Relaxed structures: Sc3Hf2Sb3

In Sc3Hf2Sb3, one Sb atom in 12 was replaced by Ge, In or Bi. All runs used one cell of 32 atoms, in which the atoms and the lattice relaxed.

Sc3Hf2Sb3 (P63/mcm), relaxed in r2SCAN (VASP):
{"group": "P6_3/mcm", "cell": {"a": 8.467, "c": 5.791}, "sites": [["Hf", "4d", "1/3", "2/3", 0], ["Sb", "6g", 0, 0.3848, 0.75], ["Sc", "6g", 0, 0.2544, 0.25]]}

Sc3Hf2Sb3 (P63/mcm), relaxed in PBEsol (VASP):
{"group": "P6_3/mcm", "cell": {"a": 8.383, "c": 5.741}, "sites": [["Hf", "4d", "1/3", "2/3", 0], ["Sb", "6g", 0, 0.3858, 0.75], ["Sc", "6g", 0, 0.2539, 0.25]]}

Ge substituting for Sb in Sc3Hf2Sb3 (P63/mcm), 1 in 12, relaxed in r2SCAN (VASP):
{"group": "Amm2", "cell": {"a": 11.571, "b": 14.588, "c": 8.433}, "sites": [["Ge", "2a", 0, 0, 0.611], ["Hf", "8f", 0.1235, 0.1636, 0.5015], ["Hf", "8f", 0.3745, 0.1668, 0.501], ["Sb", "2b", 0.5, 0, 0.6164], ["Sb", "4c", 0.2499, 0, 0.3858], ["Sb", "4d", 0, 0.192, 0.1897], ["Sb", "4e", 0.5, 0.1926, 0.1937], ["Sb", "8f", 0.2491, 0.1929, 0.8081], ["Sc", "2a", 0, 0, 0.2607], ["Sc", "2b", 0.5, 0, 0.2551], ["Sc", "4c", 0.2448, 0, 0.745], ["Sc", "4d", 0, 0.1215, 0.8651], ["Sc", "4e", 0.5, 0.1267, 0.8744], ["Sc", "8f", 0.2503, 0.1263, 0.1269]]}

Ge substituting for Sb in Sc3Hf2Sb3 (P63/mcm), 1 in 12, relaxed in PBEsol (VASP):
{"group": "Amm2", "cell": {"a": 11.469, "b": 14.442, "c": 8.35}, "sites": [["Ge", "2a", 0, 0, 0.6094], ["Hf", "8f", 0.1235, 0.1636, 0.5016], ["Hf", "8f", 0.3745, 0.1667, 0.5011], ["Sb", "2b", 0.5, 0, 0.6152], ["Sb", "4c", 0.2499, 0, 0.3869], ["Sb", "4d", 0, 0.1925, 0.1903], ["Sb", "4e", 0.5, 0.1932, 0.1943], ["Sb", "8f", 0.249, 0.1936, 0.8076], ["Sc", "2a", 0, 0, 0.2598], ["Sc", "2b", 0.5, 0, 0.2547], ["Sc", "4c", 0.2451, 0, 0.7454], ["Sc", "4d", 0, 0.1215, 0.8655], ["Sc", "4e", 0.5, 0.1264, 0.8746], ["Sc", "8f", 0.2503, 0.126, 0.1265]]}

In substituting for Sb in Sc3Hf2Sb3 (P63/mcm), 1 in 12, relaxed in r2SCAN (VASP):
{"group": "Amm2", "cell": {"a": 11.613, "b": 14.67, "c": 8.45}, "sites": [["Hf", "8f", 0.1247, 0.1665, 0.4996], ["Hf", "8f", 0.3748, 0.168, 0.4999], ["In", "2b", 0.5, 0, 0.6071], ["Sb", "2a", 0, 0, 0.6146], ["Sb", "4c", 0.2537, 0, 0.3891], ["Sb", "4d", 0, 0.1927, 0.1926], ["Sb", "4e", 0.5, 0.1925, 0.192], ["Sb", "8f", 0.2496, 0.1925, 0.8073], ["Sc", "2a", 0, 0, 0.2535], ["Sc", "2b", 0.5, 0, 0.2477], ["Sc", "4c", 0.2481, 0, 0.7507], ["Sc", "4d", 0, 0.1269, 0.8733], ["Sc", "4e", 0.5, 0.1246, 0.8716], ["Sc", "8f", 0.2488, 0.1261, 0.1278]]}

In substituting for Sb in Sc3Hf2Sb3 (P63/mcm), 1 in 12, relaxed in PBEsol (VASP):
{"group": "Amm2", "cell": {"a": 11.509, "b": 14.525, "c": 8.368}, "sites": [["Hf", "8f", 0.1248, 0.1665, 0.4996], ["Hf", "8f", 0.3749, 0.1679, 0.5002], ["In", "2b", 0.5, 0, 0.6066], ["Sb", "2a", 0, 0, 0.6132], ["Sb", "4c", 0.2536, 0, 0.3899], ["Sb", "4d", 0, 0.1933, 0.1931], ["Sb", "4e", 0.5, 0.193, 0.1928], ["Sb", "8f", 0.2497, 0.193, 0.8068], ["Sc", "2a", 0, 0, 0.2526], ["Sc", "2b", 0.5, 0, 0.2469], ["Sc", "4c", 0.2477, 0, 0.7508], ["Sc", "4d", 0, 0.1265, 0.8735], ["Sc", "4e", 0.5, 0.1247, 0.8722], ["Sc", "8f", 0.2487, 0.1258, 0.1274]]}

Bi substituting for Sb in Sc3Hf2Sb3 (P63/mcm), 1 in 12, relaxed in r2SCAN (VASP):
{"group": "Amm2", "cell": {"a": 11.597, "b": 14.701, "c": 8.48}, "sites": [["Bi", "2b", 0.5, 0, 0.618], ["Hf", "8f", 0.1249, 0.1668, 0.4995], ["Hf", "8f", 0.3743, 0.1681, 0.4991], ["Sb", "2a", 0, 0, 0.6143], ["Sb", "4c", 0.2501, 0, 0.3847], ["Sb", "4d", 0, 0.1924, 0.1919], ["Sb", "4e", 0.5, 0.1925, 0.1934], ["Sb", "8f", 0.2499, 0.192, 0.8073], ["Sc", "2a", 0, 0, 0.2538], ["Sc", "2b", 0.5, 0, 0.2515], ["Sc", "4c", 0.2459, 0, 0.7466], ["Sc", "4d", 0, 0.1274, 0.8722], ["Sc", "4e", 0.5, 0.1292, 0.8757], ["Sc", "8f", 0.2499, 0.1276, 0.1275]]}

Bi substituting for Sb in Sc3Hf2Sb3 (P63/mcm), 1 in 12, relaxed in PBEsol (VASP):
{"group": "Amm2", "cell": {"a": 11.496, "b": 14.554, "c": 8.396}, "sites": [["Bi", "2b", 0.5, 0, 0.6169], ["Hf", "8f", 0.1248, 0.1668, 0.4995], ["Hf", "8f", 0.3743, 0.1681, 0.4991], ["Sb", "2a", 0, 0, 0.6133], ["Sb", "4c", 0.2501, 0, 0.3857], ["Sb", "4d", 0, 0.1929, 0.1924], ["Sb", "4e", 0.5, 0.1931, 0.194], ["Sb", "8f", 0.2498, 0.1925, 0.8067], ["Sc", "2a", 0, 0, 0.2534], ["Sc", "2b", 0.5, 0, 0.251], ["Sc", "4c", 0.2459, 0, 0.7469], ["Sc", "4d", 0, 0.1272, 0.8724], ["Sc", "4e", 0.5, 0.1289, 0.8761], ["Sc", "8f", 0.2499, 0.1273, 0.1273]]}
